Relaxed structures: SiO2

The amount of N in SiO2 was varied, by putting it in place of one O atom (site 1 of 3) in cells of 48 and 24 atoms. In each cell the atoms and the lattice relaxed.

SiO2 (Pnnm), relaxed in r2SCAN+D4:
{"group": "Pnnm", "cell": {"a": 4.907, "b": 8.745, "c": 8.493}, "sites": [["O", "4e", 0, 0, 0.2445], ["O", "4g", 0.0072, 0.1851, 0], ["O", "8h", 0.1137, 0.7075, 0.2807], ["Si", "8h", 0.0698, 0.1706, 0.1852]]}

N substituting for O (site 1 of 3) in SiO2 (Pnnm), 3.12% N, spin-polarized, relaxed in HSE06:
48
Lattice="-5.054 0.0086 -8.6799 5.054 -0.0086 -8.6799 5.0692 -8.9063 0" pbc="T T T"
N 0 0 -15.221
O 4.283 -6.361 -14.984
O 2.535 -4.453 -14.998
O 0.786 -2.545 -14.984
Si 2.769 -5.99 -14.594
Si 2.3 -2.917 -14.594
O 2.529 -6.198 -13.019
O 2.54 -2.708 -13.019
Si 2.761 -5.997 -11.44
Si 2.308 -2.909 -11.44
O 4.263 -6.425 -11.056
O 0.806 -2.482 -11.056
O 2.535 -4.453 -11.043
O 0 0 -10.653
O 1.732 -6.926 -10.625
O 6.791 -6.93 -10.618
O -1.722 -1.976 -10.618
O 3.337 -1.98 -10.625
Si 0.223 -7.348 -10.261
Si 4.846 -1.558 -10.261
Si 5.287 -7.364 -10.247
Si -0.218 -1.543 -10.247
O 5.046 -7.176 -8.667
O -0.038 -7.128 -8.689
O 5.107 -1.779 -8.689
O 0.023 -1.731 -8.667
Si 5.3 -7.366 -7.091
Si 0.242 -7.306 -7.111
Si 4.827 -1.6 -7.111
Si -0.23 -1.541 -7.091
O 1.771 -6.911 -6.795
O 3.298 -1.995 -6.795
O 6.813 -6.95 -6.73
O -1.744 -1.956 -6.73
O 0 0 -6.678
O 4.288 -6.417 -6.272
O 2.535 -4.453 -6.305
O 0.782 -2.489 -6.272
Si 2.773 -5.998 -5.923
Si 2.296 -2.908 -5.923
O 2.493 -6.225 -4.356
O 2.576 -2.682 -4.356
Si 2.752 -6.004 -2.782
Si 2.317 -2.903 -2.782
O 4.261 -6.434 -2.421
O 2.535 -4.453 -2.404
O 0.809 -2.472 -2.421
O 0 0 -1.966

N substituting for O (site 1 of 3) in SiO2 (Pnnm), 3.12% N, spin-polarized, relaxed in PBEsol:
48
Lattice="-5.0208 0.009 -8.6173 5.0208 -0.009 -8.6173 5.0366 -8.9248 0" pbc="T T T"
O 2.518 -4.462 -14.971
N 0 0 -15.041
O 4.312 -6.347 -14.838
O 0.724 -2.577 -14.838
Si 2.77 -5.989 -14.506
Si 2.267 -2.935 -14.506
O 2.476 -6.158 -12.927
O 2.56 -2.767 -12.927
Si 2.766 -5.996 -11.344
Si 2.27 -2.929 -11.344
O 4.3 -6.403 -11.022
O 0.737 -2.522 -11.022
O 2.518 -4.462 -10.888
O 0 0 -10.648
O 1.786 -6.978 -10.512
O 6.811 -6.982 -10.504
O -1.774 -1.943 -10.504
O 3.251 -1.947 -10.512
Si 0.248 -7.374 -10.198
Si 5.276 -7.391 -10.191
Si 4.788 -1.55 -10.198
Si -0.239 -1.534 -10.191
O -0.061 -7.179 -8.623
O 4.98 -7.23 -8.609
O 0.057 -1.694 -8.609
O 5.097 -1.745 -8.623
Si 5.285 -7.393 -7.031
Si 0.26 -7.347 -7.041
Si 4.776 -1.578 -7.041
Si -0.249 -1.532 -7.031
O 1.814 -6.963 -6.773
O 3.223 -1.962 -6.773
O 6.825 -6.998 -6.72
O -1.789 -1.927 -6.72
O 0 0 -6.567
O 2.518 -4.462 -6.334
O 4.316 -6.399 -6.194
O 0.72 -2.526 -6.194
Si 2.777 -5.998 -5.892
Si 2.259 -2.927 -5.892
O 2.452 -6.188 -4.321
O 2.585 -2.737 -4.321
Si 2.761 -6.003 -2.743
Si 2.276 -2.922 -2.743
O 4.297 -6.411 -2.439
O 0.739 -2.513 -2.439
O 2.518 -4.462 -2.306
O 0 0 -2.017

N substituting for O (site 1 of 3) in SiO2 (Pnnm), 3.12% N, spin-polarized, relaxed in r2SCAN:
48
Lattice="-4.976 0.0078 -8.5831 4.976 -0.0078 -8.5831 4.9896 -8.8492 0" pbc="T T T"
N 0 0 -14.974
O 2.495 -4.425 -14.921
O 4.336 -6.256 -14.796
O 0.653 -2.593 -14.796
Si 2.796 -5.934 -14.452
Si 2.194 -2.915 -14.452
O 2.523 -6.09 -12.875
O 2.467 -2.759 -12.875
Si 2.79 -5.942 -11.295
Si 2.2 -2.908 -11.295
O 4.322 -6.315 -10.961
O 0.668 -2.534 -10.961
O 2.495 -4.425 -10.834
O 0 0 -10.61
O 1.83 -6.952 -10.486
O 6.811 -6.957 -10.479
O -1.821 -1.892 -10.479
O 3.16 -1.897 -10.486
Si 0.293 -7.316 -10.163
Si 5.277 -7.331 -10.152
Si -0.287 -1.518 -10.152
Si 4.697 -1.533 -10.163
O 5.003 -7.18 -8.573
O 0.003 -7.135 -8.59
O -0.014 -1.67 -8.573
O 4.986 -1.714 -8.59
Si 0.309 -7.28 -7.011
Si 5.288 -7.333 -6.997
Si 4.681 -1.569 -7.011
Si -0.298 -1.516 -6.997
O 6.827 -6.973 -6.675
O 1.861 -6.938 -6.732
O -1.838 -1.876 -6.675
O 3.129 -1.911 -6.732
O 0 0 -6.533
O 2.495 -4.425 -6.323
O 4.34 -6.31 -6.181
O 0.649 -2.539 -6.181
Si 2.801 -5.942 -5.874
Si 2.189 -2.907 -5.874
O 2.493 -6.118 -4.305
O 2.496 -2.731 -4.305
Si 2.783 -5.948 -2.73
Si 2.207 -2.901 -2.73
O 4.319 -6.323 -2.416
O 0.67 -2.526 -2.416
O 2.495 -4.425 -2.285
O 0 0 -2.021

N substituting for O (site 1 of 3) in SiO2 (Pnnm), 3.12% N, spin-polarized, relaxed in r2SCAN+D4:
48
Lattice="-4.913 0.007 -8.4873 4.913 -0.007 -8.4873 4.9253 -8.7803 0" pbc="T T T"
O 2.463 -4.39 -14.825
N 0 0 -14.741
O 4.366 -6.16 -14.622
O 0.559 -2.621 -14.622
Si 2.812 -5.874 -14.308
Si 2.114 -2.906 -14.308
O 2.518 -5.995 -12.733
O 2.408 -2.785 -12.733
Si 2.807 -5.882 -11.155
Si 2.119 -2.898 -11.155
O 4.354 -6.217 -10.854
O 0.571 -2.563 -10.854
O 2.463 -4.39 -10.648
O 0 0 -10.55
O 1.894 -6.948 -10.358
O 3.031 -1.832 -10.358
O 6.811 -6.953 -10.349
O -1.886 -1.827 -10.349
Si 0.342 -7.273 -10.065
Si 5.262 -7.285 -10.053
Si -0.336 -1.496 -10.053
Si 4.583 -1.508 -10.065
O 4.966 -7.16 -8.477
O 0.033 -7.127 -8.493
O 4.892 -1.653 -8.493
O -0.041 -1.621 -8.477
Si 5.271 -7.287 -6.904
Si 0.357 -7.239 -6.917
Si -0.346 -1.494 -6.904
Si 4.569 -1.542 -6.917
O 1.921 -6.935 -6.665
O 3.004 -1.846 -6.665
O 6.826 -6.967 -6.611
O -1.901 -1.813 -6.611
O 0 0 -6.401
O 2.463 -4.39 -6.317
O 4.37 -6.214 -6.099
O 0.555 -2.566 -6.099
Si 2.816 -5.884 -5.822
Si 2.109 -2.897 -5.822
O 2.489 -6.026 -4.256
O 2.437 -2.755 -4.256
Si 2.799 -5.889 -2.683
Si 2.126 -2.891 -2.683
O 4.352 -6.223 -2.4
O 0.574 -2.558 -2.4
O 2.463 -4.39 -2.192
O 0 0 -2.067

N substituting for O (site 1 of 3) in SiO2 (Pnnm), 6.25% N, spin-polarized, relaxed in HSE06:
24
Lattice="-5.063 0.0158 0 0 0 -8.6643 0.0278 -8.9345 0" pbc="T T T"
O -0.021 -7.178 -8.661
O -5.014 -1.74 -8.661
Si -4.807 -7.328 -7.082
Si -0.229 -1.59 -7.082
O -3.276 -6.933 -6.765
O -1.759 -1.986 -6.765
N 0 0 -6.503
O -0.757 -6.378 -6.287
O -2.518 -4.459 -6.316
O -4.278 -2.541 -6.287
Si -2.275 -5.996 -5.916
Si -2.76 -2.922 -5.916
O -2.541 -6.212 -4.347
O -2.494 -2.706 -4.347
Si -2.304 -6.009 -2.768
Si -2.732 -2.909 -2.768
O -0.805 -6.458 -2.392
O -2.518 -4.459 -2.379
O -4.23 -2.461 -2.392
O 0 0 -1.963
O -3.337 -6.927 -1.947
O -1.698 -1.992 -1.947
Si -4.838 -7.368 -1.573
Si -0.197 -1.55 -1.573

N substituting for O (site 1 of 3) in SiO2 (Pnnm), 6.25% N, spin-polarized, relaxed in PBEsol:
24
Lattice="-5.0325 0.0189 0 0 0 -8.6084 0.0332 -8.95 0" pbc="T T T"
O -0.055 -7.221 -8.606
O -4.944 -1.711 -8.606
Si -4.764 -7.36 -7.024
Si -0.235 -1.571 -7.024
O -3.211 -6.971 -6.758
O -1.788 -1.96 -6.758
N 0 0 -6.403
O -2.5 -4.466 -6.34
O -0.704 -6.366 -6.211
O -4.295 -2.565 -6.211
Si -2.246 -5.997 -5.889
Si -2.754 -2.934 -5.889
O -2.562 -6.184 -4.317
O -2.438 -2.747 -4.317
Si -2.266 -6.008 -2.736
Si -2.734 -2.923 -2.736
O -0.737 -6.436 -2.42
O -4.263 -2.495 -2.42
O -2.5 -4.466 -2.3
O 0 0 -2.012
O -3.253 -6.97 -1.891
O -1.746 -1.961 -1.891
Si -4.785 -7.387 -1.576
Si -0.214 -1.544 -1.576

N substituting for O (site 1 of 3) in SiO2 (Pnnm), 6.25% N, spin-polarized, relaxed in r2SCAN:
24
Lattice="-4.9953 0.016 0 0 0 -8.5474 0.028 -8.9095 0" pbc="T T T"
O -0.03 -7.206 -8.543
O -4.938 -1.688 -8.543
Si -4.703 -7.326 -6.968
Si -0.265 -1.568 -6.968
O -3.152 -6.962 -6.702
O -1.816 -1.931 -6.702
O -2.484 -4.447 -6.323
N 0 0 -6.346
O -0.665 -6.317 -6.167
O -4.303 -2.577 -6.167
Si -2.205 -5.962 -5.856
Si -2.763 -2.932 -5.856
O -2.519 -6.124 -4.288
O -2.449 -2.769 -4.288
Si -2.228 -5.975 -2.71
Si -2.739 -2.919 -2.71
O -0.702 -6.391 -2.402
O -4.265 -2.503 -2.402
O -2.484 -4.447 -2.257
O 0 0 -2.01
O -3.2 -6.959 -1.884
O -1.767 -1.935 -1.884
Si -4.729 -7.361 -1.57
Si -0.239 -1.533 -1.57

N substituting for O (site 1 of 3) in SiO2 (Pnnm), 6.25% N, spin-polarized, relaxed in r2SCAN+D4:
24
Lattice="-4.9197 0.0123 0 0 0 -8.4953 0.0214 -8.7908 0" pbc="T T T"
O -4.854 -7.129 -8.491
O -0.044 -1.649 -8.491
Si -4.542 -7.243 -6.914
Si -0.357 -1.536 -6.914
O -2.976 -6.946 -6.65
O -1.923 -1.833 -6.65
O -2.449 -4.389 -6.335
N 0 0 -6.255
O -0.527 -6.161 -6.14
O -4.371 -2.617 -6.14
Si -2.082 -5.873 -5.831
Si -2.816 -2.905 -5.831
O -2.388 -6.013 -4.262
O -2.51 -2.766 -4.262
Si -2.105 -5.887 -2.683
Si -2.793 -2.891 -2.683
O -0.56 -6.228 -2.378
O -4.339 -2.55 -2.378
O -2.449 -4.389 -2.192
O 0 0 -2.049
O -3.02 -6.946 -1.882
O -1.878 -1.832 -1.882
Si -4.567 -7.276 -1.572
Si -0.331 -1.503 -1.572
